Relaxed structures: Ag2SnSiTe4

One point defect at a time was put into Ag2SnSiTe4: Ag vacancy; Ag-on-Sn antisite; Sn interstitial. The perfect cell has 32 atoms. Its lattice was held, and the atoms relaxed.

A neutral Ag vacancy in Ag2SnSiTe4 (Fmm2), 32-atom cell, relaxed in r2SCAN:
{"group": "C2", "cell": {"a": 19.776, "b": 11.891, "c": 10.147, "beta": 120.87}, "sites": [["Ag", "2a", 0, 0.1087, 0], ["Ag", "2a", 0, 0.6242, 0], ["Ag", "2b", 0, 0.6256, 0.5], ["Ag", "4c", 0.2413, 0.1282, 0.7378], ["Ag", "4c", 0.2467, 0.126, 0.2449], ["Si", "4c", 0.1264, 0.8856, 0.3718], ["Si", "4c", 0.1291, 0.3838, 0.8789], ["Sn", "4c", 0.1171, 0.8541, 0.8659], ["Sn", "4c", 0.1195, 0.3478, 0.3802], ["Te", "4c", 0.0106, 0.5198, 0.7597], ["Te", "4c", 0.0115, 0.0235, 0.2651], ["Te", "4c", 0.1103, 0.2622, 0.6631], ["Te", "4c", 0.1213, 0.2759, 0.0846], ["Te", "4c", 0.1262, 0.775, 0.5832], ["Te", "4c", 0.1283, 0.7709, 0.1654], ["Te", "4c", 0.2474, 0.0154, 0.4938], ["Te", "4c", 0.2482, 0.5175, 0.9991]]}

A neutral Ag vacancy in Ag2SnSiTe4 (Fmm2), 32-atom cell, relaxed in PBEsol:
{"group": "C2", "cell": {"a": 19.743, "b": 11.501, "c": 10.061, "beta": 120.64}, "sites": [["Ag", "2a", 0, 0.6234, 0], ["Ag", "2b", 0, 0.1379, 0.5], ["Ag", "2b", 0, 0.6256, 0.5], ["Ag", "4c", 0.2403, 0.1212, 0.2457], ["Ag", "4c", 0.2473, 0.1228, 0.7488], ["Si", "4c", 0.1284, 0.364, 0.3845], ["Si", "4c", 0.1305, 0.8675, 0.8807], ["Sn", "4c", 0.1133, 0.3936, 0.8657], ["Sn", "4c", 0.1166, 0.9085, 0.3531], ["Te", "4c", 0.012, 0.7279, 0.7632], ["Te", "4c", 0.0154, 0.2179, 0.2613], ["Te", "4c", 0.107, 0.997, 0.0524], ["Te", "4c", 0.1217, 0.9754, 0.6539], ["Te", "4c", 0.126, 0.476, 0.1661], ["Te", "4c", 0.1287, 0.4819, 0.5959], ["Te", "4c", 0.2493, 0.7296, 0.9987], ["Te", "4c", 0.2495, 0.7334, 0.495]]}

A neutral Ag-on-Sn antisite in Ag2SnSiTe4 (Fmm2), 32-atom cell, relaxed in r2SCAN:
32
Lattice="0 10.147 0 8.4873 -5.0735 5.9455 8.4873 -5.0735 -5.9455" pbc="T T T"
Si 8.468 -5.059 -3.087
Si 4.23 -0.021 -2.936
Sn 12.716 -5.067 -2.563
Sn 8.487 0.011 -2.601
Te 4.231 -2.29 -1.943
Te 8.517 -2.969 -1.684
Te 12.718 -2.093 -1.746
Te 4.23 2.16 -1.678
Te 12.719 2.155 -1.681
Te 8.442 2.969 -1.736
Ag 6.253 -2.445 -0.053
Ag 2.208 7.702 -0.053
Ag 14.881 -7.476 0.071
Ag 10.643 -2.458 0.141
Ag 14.794 -2.456 0.141
Ag 2.105 2.577 0.132
Ag 6.355 2.577 0.131
Ag 10.557 2.672 0.07
Te 10.395 0.106 1.232
Te 15.037 0.106 1.235
Te 2.213 5.15 1.312
Te 6.246 5.15 1.311
Te 10.714 -4.998 1.369
Te 14.719 -4.997 1.368
Te 2.071 0.015 1.352
Te 6.388 0.015 1.353
Ag 12.715 -1.1 2.21
Si 8.479 0.015 2.858
Si 4.23 5.125 2.896
Sn 8.458 5.084 3.344
Te 8.507 -2.104 4.209
Te 8.432 2.105 4.261

A neutral Sn interstitial in Ag2SnSiTe4 (Fmm2), 32-atom cell, relaxed in r2SCAN:
33
Lattice="0 10.147 0 8.4873 -5.0735 5.9455 8.4873 -5.0735 -5.9455" pbc="T T T"
Si 8.467 -5.046 -3.174
Sn 8.546 0.013 -2.698
Sn 12.715 -4.834 -2.343
Te 4.173 2.677 -2.326
Te 12.785 1.966 -1.974
Te 8.548 2.94 -1.902
Te 7.999 -3.105 -1.584
Te 4.237 -1.119 -1.633
Te 12.404 -2.106 -1.31
Ag 15.059 -2.404 -0.488
Sn 5.372 6.178 -0.536
Ag 2.117 2.504 -0.362
Ag 6.198 2.626 -0.445
Ag 14.939 -7.504 -0.16
Ag 10.709 2.43 -0.117
Te 10.011 -0.109 0.75
Te 10.839 -5.127 0.953
Te 14.992 -4.935 1.016
Te 15.148 0.075 0.997
Ag 8.982 -2.96 1.071
Te 2.338 4.885 1.247
Ag 3.337 7.666 1.159
Te 2.165 0.192 1.418
Te 6.179 0.417 1.416
Ag 6.116 -2.418 1.692
Te 6.489 4.43 1.684
Si 12.888 -4.623 2.383
Si 8.401 0.217 2.633
Sn 12.672 0.43 2.63
Si 4.296 4.722 2.908
Te 8.403 -2.082 3.732
Sn 9.886 -5.497 3.798
Te 9.034 1.892 4.398

A neutral Sn interstitial in Ag2SnSiTe4 (Fmm2), 32-atom cell, relaxed in PBEsol:
33
Lattice="0 10.0614 0 8.4936 -5.0307 5.7504 8.4936 -5.0307 -5.7504" pbc="T T T"
Si 8.462 -4.972 -3.056
Sn 8.603 -0.017 -2.55
Sn 12.802 -4.815 -2.255
Te 4.176 2.713 -2.267
Te 12.771 2.005 -1.867
Te 8.553 2.92 -1.782
Te 7.89 -3.029 -1.48
Te 4.221 -1.13 -1.504
Te 12.402 -2.106 -1.182
Ag 15.06 -2.428 -0.504
Sn 5.248 6.049 -0.52
Ag 2.169 2.458 -0.356
Ag 6.183 2.743 -0.423
Ag 14.952 -7.437 -0.18
Ag 10.692 2.383 -0.052
Te 10.042 -0.171 0.652
Te 10.904 -5.07 0.802
Te 15.166 0.065 0.892
Te 15.035 -4.911 0.957
Ag 8.88 -3.159 1.094
Te 6.198 0.376 1.228
Te 2.378 4.866 1.157
Ag 3.366 7.622 1.173
Te 2.17 0.178 1.343
Ag 6.144 -2.428 1.66
Te 6.559 4.427 1.72
Si 12.914 -4.577 2.305
Sn 12.619 0.529 2.389
Si 8.395 0.231 2.509
Si 4.307 4.69 2.853
Te 8.439 -2.081 3.619
Sn 9.907 -5.37 3.693
Te 9.053 1.897 4.278
